Relaxed structures: Ga5P2As3

One point defect at a time was put into Ga5P2As3: Ga vacancy (next to 4 P); As vacancy (site 1 of 2). The perfect cell has 30 atoms. Its lattice was held, and the atoms relaxed.

Ga5P2As3 (I-4m2), relaxed in PBE (VASP):
{"group": "I-4m2", "cell": {"a": 3.995, "c": 28.229}, "sites": [["As", "2d", 0, 0.5, 0.75], ["As", "4f", 0, 0.5, 0.1469], ["Ga", "2b", 0, 0, 0.5], ["Ga", "4e", 0, 0, 0.0954], ["Ga", "4e", 0, 0, 0.3016], ["P", "4f", 0, 0.5, 0.5477]]}

A neutral Ga vacancy (next to 4 P) in Ga5P2As3 (I-4m2), 30-atom cell, spin-polarized, relaxed in PBE (VASP):
{"group": "F222", "cell": {"a": 5.65, "b": 16.951, "c": 28.229}, "sites": [["As", "4b", 0, 0, 0.5], ["As", "8f", 0, 0.1666, 0], ["As", "8g", 0, 0, 0.1037], ["As", "16k", 0.001, 0.1669, 0.6042], ["Ga", "8h", 0.25, 0.25, 0.0525], ["Ga", "8h", 0.25, 0.25, 0.6591], ["Ga", "8i", 0.25, 0.0842, 0.75], ["Ga", "16k", 0.2462, 0.0853, 0.157], ["Ga", "16k", 0.2494, 0.0835, 0.5524], ["P", "8g", 0, 0, 0.298], ["P", "16k", 0.0031, 0.167, 0.2049]]}

A neutral As vacancy (site 1 of 2) in Ga5P2As3 (I-4m2), 30-atom cell, relaxed in PBE (VASP):
29
Lattice="3.9954 3.9954 0 7.9908 -3.9954 0 1.9977 1.9977 -14.1143" pbc="T T T"
Ga 7.921 0.075 -14.058
Ga 11.995 0.053 -14.112
Ga 7.997 4.035 -14.054
P 9.987 0.107 -12.765
P 5.984 4.02 -12.71
P 5.942 0.127 -12.645
Ga 9.741 -1.916 -11.581
Ga 9.992 2.093 -11.384
Ga 5.614 2.132 -11.122
As 7.917 2.018 -9.986
As 11.996 1.9 -9.886
Ga 4.08 3.465 -8.915
Ga 8.066 -0.01 -8.502
Ga 8.014 3.724 -8.244
As 10.14 -0.035 -7.175
As 5.885 3.995 -7.116
As 6.083 0.02 -7.007
Ga 9.978 -1.966 -5.65
Ga 10.028 1.931 -5.628
Ga 6.001 2.047 -5.57
As 8.009 -1.975 -4.143
As 3.975 2.02 -4.149
As 8.018 2.017 -4.15
Ga 3.997 0.029 -2.683
Ga 7.98 0.028 -2.678
Ga 11.981 0.031 -2.674
P 1.996 0.031 -1.321
P 5.983 0.054 -1.317
P 9.972 0.064 -1.318
